Relaxed structures: Fe2Co3Ni

In Fe2Co3Ni, every Ni atom was replaced by Mn, Pd or Pt. Each began in the structure of Fe2Co3Ni, and the atoms and the lattice relaxed within its symmetry.

Fe2Co3Ni (P4mm), spin-polarized, relaxed in PBEsol (our DFT code):
{"group": "P4mm", "cell": {"a": 2.436, "c": 10.754}, "sites": [["Co", "1a", 0, 0, 0.6692], ["Co", "1a", 0, 0, 0.9914], ["Co", "1b", 0.5, 0.5, 0.8325], ["Fe", "1a", 0, 0, 0.3388], ["Fe", "1b", 0.5, 0.5, 0.1618], ["Ni", "1b", 0.5, 0.5, 0.5063]]}

Fe2Co3Ni (P4mm), spin-polarized, relaxed in GAM (VASP):
{"group": "P4mm", "cell": {"a": 2.514, "c": 10.942}, "sites": [["Co", "1a", 0, 0, 0.6695], ["Co", "1a", 0, 0, 0.9889], ["Co", "1b", 0.5, 0.5, 0.8313], ["Fe", "1a", 0, 0, 0.34], ["Fe", "1b", 0.5, 0.5, 0.1615], ["Ni", "1b", 0.5, 0.5, 0.5087]]}

Fe2Co3Ni (P4mm), spin-polarized, relaxed in r2SCAN+rVV10 (our DFT code):
{"group": "P4mm", "cell": {"a": 2.461, "c": 10.881}, "sites": [["Co", "1a", 0, 0, 0.669], ["Co", "1a", 0, 0, 0.9882], ["Co", "1b", 0.5, 0.5, 0.8299], ["Fe", "1a", 0, 0, 0.3419], ["Fe", "1b", 0.5, 0.5, 0.1622], ["Ni", "1b", 0.5, 0.5, 0.5089]]}

Fe2Co3Ni (P4mm), spin-polarized, relaxed in HSE06 (our DFT code):
{"group": "P4mm", "cell": {"a": 2.507, "c": 11.121}, "sites": [["Co", "1a", 0, 0, 0.6662], ["Co", "1a", 0, 0, 0.9924], ["Co", "1b", 0.5, 0.5, 0.8292], ["Fe", "1a", 0, 0, 0.3439], ["Fe", "1b", 0.5, 0.5, 0.1609], ["Ni", "1b", 0.5, 0.5, 0.5075]]}

Fe2Co3Mn (P4mm), spin-polarized, relaxed in PBEsol (our DFT code) (doubtful):
{"group": "P4mm", "cell": {"a": 2.433, "c": 10.425}, "sites": [["Co", "1a", 0, 0, 0.6645], ["Co", "1a", 0, 0, 0.9976], ["Co", "1b", 0.5, 0.5, 0.8326], ["Fe", "1a", 0, 0, 0.3358], ["Fe", "1b", 0.5, 0.5, 0.1687], ["Mn", "1b", 0.5, 0.5, 0.5009]]}

Fe2Co3Mn (P4mm), spin-polarized, relaxed in r2SCAN+rVV10 (our DFT code):
{"group": "P4mm", "cell": {"a": 2.511, "c": 11.087}, "sites": [["Co", "1a", 0, 0, 0.6842], ["Co", "1a", 0, 0, 0.9869], ["Co", "1b", 0.5, 0.5, 0.8363], ["Fe", "1a", 0, 0, 0.3283], ["Fe", "1b", 0.5, 0.5, 0.1533], ["Mn", "1b", 0.5, 0.5, 0.511]]}

Fe2Co3Pd (P4mm), spin-polarized, relaxed in PBEsol (our DFT code):
{"group": "P4mm", "cell": {"a": 2.691, "c": 9.593}, "sites": [["Co", "1a", 0, 0, 0.0016], ["Co", "1a", 0, 0, 0.6925], ["Co", "1b", 0.5, 0.5, 0.843], ["Fe", "1a", 0, 0, 0.3129], ["Fe", "1b", 0.5, 0.5, 0.149], ["Pd", "1b", 0.5, 0.5, 0.501]]}

Fe2Co3Pd (P4mm), spin-polarized, relaxed in GAM (VASP):
{"group": "P4mm", "cell": {"a": 2.79, "c": 9.645}, "sites": [["Co", "1a", 0, 0, 0.6943], ["Co", "1a", 0, 0, 0.9975], ["Co", "1b", 0.5, 0.5, 0.8433], ["Fe", "1a", 0, 0, 0.3142], ["Fe", "1b", 0.5, 0.5, 0.147], ["Pd", "1b", 0.5, 0.5, 0.5036]]}

Fe2Co3Pd (P4mm), spin-polarized, relaxed in r2SCAN+rVV10 (our DFT code):
{"group": "P4mm", "cell": {"a": 2.781, "c": 9.259}, "sites": [["Co", "1a", 0, 0, 0.6968], ["Co", "1a", 0, 0, 0.9958], ["Co", "1b", 0.5, 0.5, 0.8376], ["Fe", "1a", 0, 0, 0.3175], ["Fe", "1b", 0.5, 0.5, 0.148], ["Pd", "1b", 0.5, 0.5, 0.5044]]}

Fe2Co3Pt (P4mm), spin-polarized, relaxed in PBEsol (our DFT code) (doubtful: it relaxed to a cell whose proportions differ from the given one's by over 8%):
{"group": "P4mm", "cell": {"a": 2.701, "c": 9.578}, "sites": [["Co", "1a", 0, 0, 0.0016], ["Co", "1a", 0, 0, 0.693], ["Co", "1b", 0.5, 0.5, 0.8443], ["Fe", "1a", 0, 0, 0.3121], ["Fe", "1b", 0.5, 0.5, 0.1484], ["Pt", "1b", 0.5, 0.5, 0.5007]]}

Fe2Co3Pt (P4mm), spin-polarized, relaxed in GAM (VASP):
{"group": "P4mm", "cell": {"a": 2.798, "c": 9.544}, "sites": [["Co", "1a", 0, 0, 0.6931], ["Co", "1a", 0, 0, 0.9975], ["Co", "1b", 0.5, 0.5, 0.843], ["Fe", "1a", 0, 0, 0.3155], ["Fe", "1b", 0.5, 0.5, 0.148], ["Pt", "1b", 0.5, 0.5, 0.503]]}

Fe2Co3Pt (P4mm), spin-polarized, relaxed in r2SCAN+rVV10 (our DFT code):
{"group": "P4mm", "cell": {"a": 2.819, "c": 9.052}, "sites": [["Co", "1a", 0, 0, 0.6993], ["Co", "1a", 0, 0, 0.9941], ["Co", "1b", 0.5, 0.5, 0.8374], ["Fe", "1a", 0, 0, 0.3167], ["Fe", "1b", 0.5, 0.5, 0.149], ["Pt", "1b", 0.5, 0.5, 0.5036]]}

Fe2Co3Pd (P4mm), held on the lattice of Fe2Co3Ni, spin-polarized, relaxed in r2SCAN (our DFT code):
{"group": "P4mm", "cell": {"a": 2.469, "c": 10.921}, "sites": [["Co", "1a", 0, 0, 0.6849], ["Co", "1a", 0, 0, 0.9892], ["Co", "1b", 0.5, 0.5, 0.8381], ["Fe", "1a", 0, 0, 0.3259], ["Fe", "1b", 0.5, 0.5, 0.1545], ["Pd", "1b", 0.5, 0.5, 0.5073]]}

Fe2Co3Pd (P4mm), held on the lattice of Fe2Co3Ni, spin-polarized, relaxed in PBEsol (our DFT code):
{"group": "P4mm", "cell": {"a": 2.437, "c": 10.759}, "sites": [["Co", "1a", 0, 0, 0.6843], ["Co", "1a", 0, 0, 0.9938], ["Co", "1b", 0.5, 0.5, 0.8395], ["Fe", "1a", 0, 0, 0.3232], ["Fe", "1b", 0.5, 0.5, 0.1543], ["Pd", "1b", 0.5, 0.5, 0.5049]]}

Fe2Co3Pd (P4mm), held on the lattice of Fe2Co3Ni, spin-polarized, relaxed in GAM (VASP):
{"group": "P4mm", "cell": {"a": 2.514, "c": 10.941}, "sites": [["Co", "1a", 0, 0, 0.6846], ["Co", "1a", 0, 0, 0.9905], ["Co", "1b", 0.5, 0.5, 0.8391], ["Fe", "1a", 0, 0, 0.3246], ["Fe", "1b", 0.5, 0.5, 0.1541], ["Pd", "1b", 0.5, 0.5, 0.5071]]}

Fe2Co3Pd (P4mm), held on the lattice of Fe2Co3Ni, spin-polarized, relaxed in r2SCAN+rVV10 (our DFT code):
{"group": "P4mm", "cell": {"a": 2.461, "c": 10.88}, "sites": [["Co", "1a", 0, 0, 0.6847], ["Co", "1a", 0, 0, 0.9893], ["Co", "1b", 0.5, 0.5, 0.8381], ["Fe", "1a", 0, 0, 0.326], ["Fe", "1b", 0.5, 0.5, 0.1545], ["Pd", "1b", 0.5, 0.5, 0.5073]]}
